Relaxed structures: ScIn3N4

In ScIn3N4, every Sc atom was replaced by Al, Ga or Y. Each began in the structure of ScIn3N4, and the atoms and the lattice relaxed within its symmetry.

AlIn3N4 (Pm-3m), unstable to distortion according to a learned potential, relaxed in PBE (VASP):
{"group": "Pm-3m", "cell": {"a": 4.589}, "sites": [["Al", "1b", 0.5, 0.5, 0.5], ["In", "3d", 0, 0, 0.5], ["N", "1a", 0, 0, 0], ["N", "3c", 0, 0.5, 0.5]]}

In3GaN4 (Pm-3m), unstable to distortion according to a learned potential, relaxed in PBE (VASP):
{"group": "Pm-3m", "cell": {"a": 4.626}, "sites": [["Ga", "1b", 0.5, 0.5, 0.5], ["In", "3d", 0, 0, 0.5], ["N", "1a", 0, 0, 0], ["N", "3c", 0, 0.5, 0.5]]}

YIn3N4 (Pm-3m), relaxed in PBE (VASP):
{"group": "Pm-3m", "cell": {"a": 4.771}, "sites": [["In", "3d", 0, 0, 0.5], ["N", "1a", 0, 0, 0], ["N", "3c", 0, 0.5, 0.5], ["Y", "1b", 0.5, 0.5, 0.5]]}

YIn3N4 (Pm-3m), relaxed in LDA (SIESTA):
{"group": "Pm-3m", "cell": {"a": 4.689}, "sites": [["In", "3d", 0, 0, 0.5], ["N", "1a", 0, 0, 0], ["N", "3c", 0, 0.5, 0.5], ["Y", "1b", 0.5, 0.5, 0.5]]}

AlIn3N4 (Pm-3m), held on the lattice of ScIn3N4, relaxed in PBE (VASP):
{"group": "Pm-3m", "cell": {"a": 4.668}, "sites": [["Al", "1b", 0.5, 0.5, 0.5], ["In", "3d", 0, 0, 0.5], ["N", "1a", 0, 0, 0], ["N", "3c", 0, 0.5, 0.5]]}

AlIn3N4 (Pm-3m), held on the lattice of ScIn3N4, relaxed in r2SCAN (VASP):
{"group": "Pm-3m", "cell": {"a": 4.63}, "sites": [["Al", "1b", 0.5, 0.5, 0.5], ["In", "3d", 0, 0, 0.5], ["N", "1a", 0, 0, 0], ["N", "3c", 0, 0.5, 0.5]]}
